Relaxed structures: PdAuSn8

Biaxial strain was applied to PdAuSn8 in the (001) plane. Positive strain is tensile. Indices refer to the conventional cell of the ordered crystal (C222). The atoms and the rest of the lattice relaxed, so that the only stress is the imposed one.

PdAuSn8 (C222), -1.5% biaxial strain in the (001) plane, relaxed in PBEsol (VASP):
{"group": "C222", "cell": {"a": 6.404, "b": 11.406, "c": 6.517}, "sites": [["Au", "2c", 0, 0.5, 0.5], ["Pd", "2a", 0, 0, 0], ["Sn", "8l", 0.1572, 0.1295, 0.6727], ["Sn", "8l", 0.1685, 0.3731, 0.1617]]}

PdAuSn8 (C222), -0.75% biaxial strain in the (001) plane, relaxed in PBEsol (VASP):
{"group": "C222", "cell": {"a": 6.453, "b": 11.492, "c": 6.47}, "sites": [["Au", "2c", 0, 0.5, 0.5], ["Pd", "2a", 0, 0, 0], ["Sn", "8l", 0.1592, 0.1294, 0.6721], ["Sn", "8l", 0.1705, 0.373, 0.1612]]}

PdAuSn8 (C222), +0.75% biaxial strain in the (001) plane, relaxed in PBEsol (VASP):
{"group": "C222", "cell": {"a": 6.55, "b": 11.666, "c": 6.388}, "sites": [["Au", "2c", 0, 0.5, 0.5], ["Pd", "2a", 0, 0, 0], ["Sn", "8l", 0.1625, 0.1292, 0.6714], ["Sn", "8l", 0.1738, 0.3731, 0.1607]]}

PdAuSn8 (C222), +1.5% biaxial strain in the (001) plane, relaxed in PBEsol (VASP):
{"group": "C222", "cell": {"a": 6.599, "b": 11.753, "c": 6.334}, "sites": [["Au", "2c", 0, 0.5, 0.5], ["Pd", "2a", 0, 0, 0], ["Sn", "8l", 0.1642, 0.1295, 0.6712], ["Sn", "8l", 0.1755, 0.3729, 0.1609]]}

PdAuSn8 (C222), +1.5% biaxial strain in the (001) plane, other dimensions held, relaxed in PBEsol (VASP):
{"group": "C222", "cell": {"a": 6.599, "b": 11.753, "c": 6.432}, "sites": [["Au", "2c", 0, 0.5, 0.5], ["Pd", "2a", 0, 0, 0], ["Sn", "8l", 0.1634, 0.1283, 0.6715], ["Sn", "8l", 0.1748, 0.3739, 0.1605]]}
